Relaxed structures: TiYAl2O6

In TiYAl2O6, every Ti atom was replaced by Sc or Lu. Each began in the structure of TiYAl2O6, and the atoms and the lattice relaxed within its symmetry.

LuYAl2O6 (P-3m1), held on the lattice of TiYAl2O6, relaxed in PBE (VASP):
{"group": "P-3m1", "cell": {"a": 3.311, "c": 11.647}, "sites": [["Al", "2d", "1/3", "2/3", 0.2469], ["Lu", "1a", 0, 0, 0], ["O", "2c", 0, 0, 0.2468], ["O", "2d", "1/3", "2/3", 0.0897], ["O", "2d", "1/3", "2/3", 0.4045], ["Y", "1b", 0, 0, 0.5]]}
